BaCdBiH (P3m1)

BaCdBiH was derived from BaMgBiH (P3m1) by replacing Mg by Cd.

The geometry is from HSE06 (our DFT code, 420 eV cutoff) under symmetry constraints. Single-point runs followed with RPA@r2SCAN (VASP). Values from r2SCAN (our DFT code) follow a separate relaxation.

Computing times, on virtual CPUs of a shared AMD EPYC server
Method | k-points | One run
HSE06 (our DFT code) | 7×7×5 | 62 s on 2 CPUs
HSE06 (VASP) | 4×4×3 | not given
r2SCAN (our DFT code) | 7×7×5 | 34 s on 1 CPU
r2SCAN-L (VASP) | 7×7×5 | not given
LAK (VASP) | 7×7×5 | not given
DD-RSH-CAM (VASP) | 4×4×3 | not given
RPA@r2SCAN (VASP) | n/a | not given
One run is the wall time to compute the 4-atom cell from scratch, at fixed geometry with those k-points, plus any analysis of its bands, orbitals and charges, which differs between methods. One run of DD-RSH-CAM (VASP) leaves out the run for its permittivity. Semilocal runs correct the energies, forces and stresses of HSE06 (VASP) for a coarse k-mesh, and a single run's time leaves them out. The RPA's time for a cell covers about twenty starts of its program, on the primitive cell and several k-meshes, which count as one run.

Spin-orbit coupling is left out of the properties listed below, though the crystal holds Bi. The RPA's numerical error is about 5 meV per atom in a crystal with a clear gap and 15 in one without, or at times three times that, so it doesn't resolve smaller differences.

data_BaCdBiH
_symmetry_space_group_name_H-M 'P3m1'
_symmetry_Int_Tables_number 156
_cell_length_a 4.851
_cell_length_b 4.851
_cell_length_c 5.354
_cell_angle_alpha 90
_cell_angle_beta 90
_cell_angle_gamma 120
loop_
_atom_site_label
_atom_site_fract_x
_atom_site_fract_y
_atom_site_fract_z
H1 0.3333 0.6667 0.066
Cd1 0.3333 0.6667 0.4228
Ba1 0 0 0
Bi1 0.6667 0.3333 0.5662

Band gap (eV): HSE06 gives 0.87, r2SCAN gives 0.66
Formation energy (eV/atom): HSE06 gives −0.633, r2SCAN gives −0.667, RPA@r2SCAN gives −0.629
Volume per atom (Å³): HSE06 gives 27.27, r2SCAN gives 27.31
Harmonic-mean electron mass (m_e): r2SCAN gives 0.073
Harmonic-mean hole mass (m_e): r2SCAN gives 0.12

In HSE06 the gap is direct. Local-orbital PBEsol in the program SIESTA disagrees on the harmonic-mean hole mass, giving 0.55 m_e. All-electron PBEsol in the program FLEUR disagrees on the band gap, giving 0.28 eV.

At 0 K, PBEsol in the program VASP finds no imaginary vibration at the zone centre.